Crystal record: CsRb2Ag3BiSb (R3m)

This crystal was built from CsRb2Ag3Bi2 (R-3m) by replacing 50% of the Bi by Sb in an ordered pattern.

Structure relaxed by HSE06 in the program VASP. Relaxed separately: r2SCAN (VASP) and the machine-learned potential PET-MAD-S 1.6.

Computing times, on virtual CPUs of a shared Intel Xeon server
Method | k-points | One run
HSE06 (VASP) | 2×2×2 | not given
r2SCAN (VASP) | 5×5×5 | not given
MS2 (GPAW) | 5×5×5 | 19 min on 8 CPUs
SCAN+rVV10 (VASP) | 5×5×5 | not given
DD-RSH-CAM (VASP) | 3×3×3 | not given
PET-MAD-S 1.6 | n/a | under 1 s on 1 CPU
One run is the wall time to compute the 8-atom cell from scratch, at fixed geometry with those k-points, plus any analysis of its bands, orbitals and charges, which differs between methods. One run of DD-RSH-CAM (VASP) leaves out the run for its permittivity. Semilocal runs correct the energies, forces and stresses of HSE06 (VASP) for a coarse k-mesh, and a single run's time leaves them out.

Spin-orbit coupling is left out of the properties listed below, though the crystal holds Bi and Sb. The HSE06 k-mesh is coarse, which can put its gap about 0.1 eV off.

The crystal is trigonal (R3m). Its primitive cell in JSON:
{"lattice_angstrom": [[-6.5745, 0.0, 0.0], [3.2872, -5.6937, 0.0], [3.2872, 1.8979, 7.8211]], "species": ["Rb", "Rb", "Ag", "Ag", "Ag", "Cs", "Sb", "Bi"], "fractional": [[0.8239, 0.4119, 0.2358], [0.1722, 0.5861, 0.7583], [0.5013, 0.4984, 0.5041], [0.0057, 0.0028, 0.5041], [0.5013, 0.0028, 0.5041], [0.9966, 0.9983, 0.9949], [0.5032, 0.2516, 0.7548], [0.4959, 0.7479, 0.2438]]}

Band gap (eV): HSE06 gives 1.73, r2SCAN gives 1.40
Formation energy (eV/atom): HSE06 gives −0.381, r2SCAN gives −0.396, PET-MAD-S 1.6 gives −0.387
Volume per atom (Å³): HSE06 gives 36.60, r2SCAN gives 35.53, PET-MAD-S 1.6 gives 35.60
Bulk modulus (GPa): HSE06 gives 16, r2SCAN gives 18, PET-MAD-S 1.6 gives 17
Harmonic-mean electron mass (m_e): r2SCAN gives 0.316
Harmonic-mean hole mass (m_e): r2SCAN gives 0.62

In HSE06 the gap is indirect. Local-orbital PBEsol+D3 in the program SIESTA disagrees on the volume per atom, giving 32.56 Å³.

At 0 K, PBEsol in the program VASP finds no imaginary vibration at the zone centre.